Relaxed structures: YOF

In YOF, every Y atom was replaced by In or La. Each began in the structure of YOF, and the atoms and the lattice relaxed within its symmetry.

YOF (R-3m), relaxed in PBEsol (Quantum ESPRESSO):
{"group": "R-3m", "cell": {"a": 3.774, "c": 18.807}, "sites": [["F", "6c", 0, 0, 0.1302], ["O", "6c", 0, 0, 0.3785], ["Y", "6c", 0, 0, 0.2587]]}

InOF (R-3m), unstable to distortion according to a learned potential, relaxed in PBEsol (Quantum ESPRESSO):
{"group": "R-3m", "cell": {"a": 3.641, "c": 18.432}, "sites": [["F", "6c", 0, 0, 0.133], ["In", "6c", 0, 0, 0.2579], ["O", "6c", 0, 0, 0.3812]]}

LaOF (R-3m), held on the lattice of YOF, relaxed in PBEsol (Quantum ESPRESSO):
{"group": "R-3m", "cell": {"a": 3.774, "c": 18.806}, "sites": [["F", "6c", 0, 0, 0.1302], ["La", "6c", 0, 0, 0.2562], ["O", "6c", 0, 0, 0.3781]]}
